Computed properties of La2NiLiSi4 (Amm2)

La2NiLiSi4 was built from La2NiCuGe4 (Amm2) by replacing Cu by Li, then replacing Ge by Si.

How was it computed?
We optimised the atoms and lattice with plane-wave r2SCAN in VASP, keeping the symmetry. For comparison we relaxed it with PBEsol (VASP) and the machine-learned potential PET-OMat-S.

Computing times, on virtual CPUs of a shared Intel Xeon server
Method | k-points | One run
r2SCAN (VASP) | 9×8×8 | not given
PBEsol (VASP) | 9×8×8 | not given
MVS (VASP) | 9×8×8 | not given
PET-OMat-S | n/a | under 1 s on 1 CPU
PBEsol+DMFT (w2dynamics) | 8×8×8 | 7.6 min on 8 CPUs
One run is the wall time to compute the 8-atom cell from scratch, at fixed geometry with those k-points, plus any analysis of its bands, orbitals and charges, which differs between methods. DMFT's k-points and times are for primitive cells, which can have fewer atoms, and one run covers its bands and all the iterations of its loop.

The properties listed below are for a state with no moment on Ni. The density of states is a broadened average over interpolated bands, and can be 20% or more from the value at the Fermi level itself.

What does the calculation predict?
Property | Method and value
Formation energy (eV/atom) | r2SCAN gives −0.707, PBEsol gives −0.727, PET-OMat-S gives −0.683
Volume per atom (Å³) | r2SCAN gives 18.75, PBEsol gives 18.17, PET-OMat-S gives 18.67
Density of states at E_F (states/eV per atom) | r2SCAN gives 0.28, PBEsol gives 0.29

It has no band gap in r2SCAN. Dynamical mean-field theory (PBEsol+DMFT in w2dynamics; U = 8.5 eV and J = 0.93 eV on Ni d; no 4f states) describes the paramagnet at 600 K. Such results depend on U and J. The paramagnet is a Fermi liquid. It has a mass enhancement of 1.1 and no large unscreened d moment.

What is known of its stability?
At 0 K, PET-OMat-S finds it unstable, with imaginary vibration at the zone centre (down to 82i cm⁻¹).

Where are the atoms?
The crystal is orthorhombic, Amm2 (No. 38), with a = 4.090 Å, b = 4.242 Å, c = 17.289 Å. Its sites are Ni 2a (0, 0, 0.7907); Li 2b (1/2, 0, 0.4354); Si 2a (0, 0, 0.3528), 2a (0, 0, 0.6537), 2b (1/2, 0, 0.5779), 2b (1/2, 0, 0.8536); La 2a (0, 0, 0.9994), 2b (1/2, 0, 0.2130).